Relaxed structures: TaWSe4

Biaxial strain was applied to a sheet of TaWSe4 in its plane. Positive strain is tensile. Only the atoms relaxed in the strained cells.

A sheet of TaWSe4, +0.75% biaxial strain in its plane, relaxed in PBEsol (GPAW):
6
Lattice="3.3781 0 0 0 5.8575 0 0 0 16.3339" pbc="T T F"
Se 1.689 0.958 6.492
Se 0 3.93 6.531
Ta 0 1.925 8.167
W 1.689 4.906 8.167
Se 1.689 0.958 9.842
Se 0 3.93 9.803

A sheet of TaWSe4, +1.5% biaxial strain in its plane, relaxed in PBEsol (GPAW):
6
Lattice="3.4033 0 0 0 5.9011 0 0 0 16.3339" pbc="T T F"
Se 1.702 0.964 6.503
Se 0 3.961 6.54
Ta 0 1.941 8.167
W 1.702 4.941 8.167
Se 1.702 0.964 9.831
Se 0 3.961 9.794

A sheet of TaWSe4, +2.25% biaxial strain in its plane, relaxed in PBEsol (GPAW):
6
Lattice="3.4284 0 0 0 5.9447 0 0 0 16.3339" pbc="T T F"
Se 1.714 0.97 6.513
Se 0 3.991 6.548
Ta 0 1.957 8.167
W 1.714 4.977 8.167
Se 1.714 0.97 9.821
Se 0 3.991 9.786
